Orthorhombic Co6Zn3SiGe2 from first principles

This crystal was modelled from Co2ZnSi (P4/mmm) by replacing 66.7% of the Si by Ge in an ordered pattern.

We optimised the atoms and lattice with plane-wave r2SCAN in our DFT code, keeping the symmetry. For comparison we relaxed it with the hybrid HISS (our DFT code) and PBEsol (our DFT code).

Computing times, on virtual CPUs of a shared AMD EPYC server
Method | k-points | One run
r2SCAN (our DFT code) | 8×5×8 | 84 s on 1 CPU
PBEsol (our DFT code) | 8×5×8 | 63 s on 1 CPU
MS2 (VASP) | 8×5×8 | not given
HISS (our DFT code) | 8×5×8 | 2.5 min on 8 CPUs
PBEsol+DMFT (w2dynamics) | 10×6×10 | not given
One run is the wall time to compute the 12-atom cell from scratch, at fixed geometry with those k-points, plus any analysis of its bands, orbitals and charges, which differs between methods. DMFT's k-points and times are for primitive cells, which can have fewer atoms, and one run covers its bands and all the iterations of its loop.

The properties listed below are for a state with no moment on Co. HISS tends to make a metal's bands too wide and its moments too large, so a GGA is often nearer to measurement. HISS is a doubly range-separated hybrid on PBE, with exact exchange only at middle range. The density of states is a broadened average over interpolated bands, and can be 20% or more from the value at the Fermi level itself.

Property | r2SCAN | HISS | PBEsol
Formation energy (eV/atom) | −0.064 | n/a | −0.251
Volume per atom (Å³) | 11.25 | 10.98 | 11.20
Bulk modulus (GPa) | n/a | n/a | 200
Density of states within 0.4 eV of E_F (states/eV per atom) | 0.55 | 0.33 | 0.59
Shear modulus (GPa) | n/a | n/a | 73

It has no band gap in r2SCAN, and the states at the Fermi level are mainly Co d. It has none in HISS either. Dynamical mean-field theory (PBEsol+DMFT in w2dynamics; U = 7.3 eV and J = 0.88 eV on Co d) describes the paramagnet at 600 K. Such results depend on U and J. The paramagnet is a Fermi liquid. It has a mass enhancement of 1.5 and no large unscreened d moment.

At 0 K, r2SCAN finds no imaginary vibration at the zone centre. Its r2SCAN energy of mixing from Co2ZnSi and Co2ZnGe in the P4/mmm structure is +10 meV/atom.

The crystal is orthorhombic (Cmmm). Its primitive cell in extended XYZ format, in Å:
12
Lattice="-2.8097 -2.8097 0 0 0 -5.6878 2.8183 -5.628 0" pbc="T T T"
Ge -1.396 -1.414 -2.844
Ge 1.402 -4.212 -2.844
Si -1.402 -4.217 -2.844
Co -2.787 -2.832 -4.163
Co 0.003 -2.813 -4.16
Co -0.017 -5.603 -4.163
Co -2.787 -2.832 -1.525
Co 0.003 -2.813 -1.528
Co -0.017 -5.603 -1.525
Zn 1.407 -7.026 0
Zn -1.402 -4.217 0
Zn 1.417 -4.227 0